Relaxed structures from a DFT study of Bi on Zn's site in ZnO (P63mc)

They can include metastable forms and reference structures, such as a clean host or a free molecule. Learned potentials proposed many of the starting structures, and made any amorphous part.

A periodic cell (BiO36Zn35, charge +1), relaxed in DD-RSH-CAM:
72
Lattice="9.7064 0 0 4.8532 8.406 0 0 0 10.4233" pbc="T T T"
Zn 3.317 1.874 0
Bi 9.709 1.852 0.025
Zn 8.068 4.718 0
Zn 11.379 4.718 0.001
O 3.236 1.859 1.97
O 6.499 1.858 1.968
O 4.868 4.667 1.957
O 8.116 4.657 1.971
O 11.327 4.658 1.971
O 6.484 7.485 1.97
O 9.719 7.468 1.961
O 12.957 7.485 1.967
O 9.724 1.867 2.25
Zn 4.867 0.924 2.591
Zn 3.254 3.735 2.594
Zn 6.481 3.734 2.592
Zn 4.866 6.531 2.592
Zn 8.105 6.536 2.593
Zn 11.333 6.537 2.592
Zn 1.69 0.897 2.717
Zn 8.045 0.898 2.715
Zn 9.721 3.8 2.717
O 4.868 0.928 4.558
O 3.258 3.739 4.563
O 6.481 3.739 4.562
O 4.87 6.529 4.562
O 8.106 6.537 4.561
O 11.337 6.537 4.559
O 1.65 0.923 4.667
O 8.088 0.922 4.665
O 9.722 3.753 4.668
Zn 3.281 1.885 5.204
Zn 6.456 1.885 5.202
Zn 9.722 1.866 5.218
Zn 4.87 4.669 5.204
Zn 8.075 4.685 5.206
Zn 11.371 4.685 5.205
Zn 6.486 7.436 5.205
Zn 12.959 7.435 5.202
Zn 9.722 7.47 5.191
O 3.27 1.881 7.174
O 6.456 1.881 7.17
O 9.716 1.861 7.242
O 4.867 4.666 7.186
O 8.076 4.675 7.177
O 11.362 4.675 7.175
O 6.48 7.439 7.176
O 12.956 7.435 7.17
O 9.718 7.466 7.169
Zn 1.675 0.904 7.689
Zn 8.05 0.9 7.685
Zn 9.72 3.78 7.691
Zn 4.864 0.92 7.795
Zn 3.257 3.736 7.808
Zn 6.475 3.734 7.808
Zn 4.864 6.525 7.808
Zn 8.107 6.536 7.797
Zn 11.328 6.536 7.796
O 7.955 0.847 9.693
O 1.762 0.863 9.703
O 9.726 3.871 9.707
O 4.862 0.914 9.773
O 3.246 3.731 9.798
O 6.494 3.727 9.798
O 4.867 6.547 9.798
O 8.111 6.537 9.776
O 11.322 6.535 9.774
Zn 6.413 1.868 10.42
Zn 4.872 4.67 10.408
Zn 6.514 7.412 10.422
Zn 12.922 7.406 10.419
Zn 9.719 7.467 10.41
